Cs3RbCl4 (Cmmm)

The starting structure is that of CsCl (Pm-3m), with 1/4 of the Cs replaced by Rb in one ordered arrangement.

PBE: plane-wave DFT (VASP), gave the structure
HSE06@PBE: hybrid DFT (GPAW), at the PBE geometry
PET-OMat-S: machine-learned potential, relaxed for itself
LDA: plane-wave DFT (GPAW), at the PBE geometry

Computing times, on virtual CPUs of a shared server
Method | k-points | One run
PBE (VASP) | 4×4×7 | not given
LDA (GPAW) | 4×4×7 | 3.8 min on 2 CPUs
HSE06@PBE (GPAW) | 2×2×4 | 3.4 min on 2 CPUs
PET-OMat-S | n/a | under 1 s on 1 CPU
One run is the wall time to compute the 8-atom cell from scratch, at fixed geometry with those k-points, plus any analysis of its bands, orbitals and charges, which differs between methods.

Property | Method and value
Band gap (eV) | PBE gives 4.93, HSE06@PBE gives 6.21, LDA gives 4.52
Formation energy (eV/atom) | PBE gives −1.937, PET-OMat-S gives −2.060
Volume per atom (Å³) | PBE gives 35.94, PET-OMat-S gives 36.01
Bulk modulus (GPa) | PET-OMat-S gives 15
Harmonic-mean electron mass (m_e) | PBE gives 0.369
Highest TO phonon at Γ (cm⁻¹) | PBE gives 140, PET-OMat-S gives 138

In PBE the gap is direct; the valence edge is mainly Cl p; the conduction edge is mainly Cl s and Cs s.

At 0 K, PBE finds no imaginary vibration at the zone centre.

{"space_group": "Cmmm (No. 65)", "abc_angstrom": [8.319, 16.63, 4.156], "angles": [90, 90, 90], "sites": [["Cl", "8q", 0.2565, 0.1225, 0.5], ["Rb", "2b", 0, 0.5, 0], ["Cs", "4i", 0, 0.2502, 0], ["Cs", "2a", 0, 0, 0]]}